Relaxed structures: ZnSiN2

A uniaxial stress strained ZnSiN2 along [11-20]. Positive strain is tensile. Indices refer to the conventional cell of the ordered crystal (R3m). The atoms and the rest of the lattice relaxed, so that the only stress is the imposed one.

ZnSiN2 (R3m), -0.75% uniaxial strain along [11-20], relaxed in PBEsol (VASP):
{"group": "Cm", "cell": {"a": 5.312, "b": 3.036, "c": 5.473, "beta": 109.12}, "sites": [["N", "2a", 0.1134, 0, 0.3401], ["N", "2a", 0.1328, 0.5, 0.897], ["Si", "2a", 0.0074, 0, 0.0204], ["Zn", "2a", 0.4963, 0, 0.4925]]}

ZnSiN2 (R3m), -1.5% uniaxial strain along [11-20], relaxed in PBEsol (VASP):
{"group": "Cm", "cell": {"a": 5.327, "b": 3.013, "c": 5.487, "beta": 109.36}, "sites": [["N", "2a", 0.1134, 0, 0.3396], ["N", "2a", 0.1332, 0.5, 0.8968], ["Si", "2a", 0.0081, 0, 0.0205], ["Zn", "2a", 0.4953, 0, 0.493]]}

ZnSiN2 (R3m), -2.25% uniaxial strain along [11-20], relaxed in PBEsol (VASP):
{"group": "Cm", "cell": {"a": 5.341, "b": 2.99, "c": 5.502, "beta": 109.59}, "sites": [["N", "2a", 0.3663, 0, 0.1034], ["N", "2a", 0.3867, 0.5, 0.6608], ["Si", "2a", 0.4912, 0.5, 0.9794], ["Zn", "2a", 0.0057, 0.5, 0.5065]]}

ZnSiN2 (R3m), -2.25% uniaxial strain along [11-20], other dimensions held, relaxed in PBEsol (VASP):
{"group": "Cm", "cell": {"a": 5.297, "b": 2.99, "c": 5.458, "beta": 108.88}, "sites": [["N", "2a", 0.3655, 0, 0.104], ["N", "2a", 0.3872, 0.5, 0.6608], ["Si", "2a", 0.4913, 0.5, 0.9798], ["Zn", "2a", 0.006, 0.5, 0.5055]]}
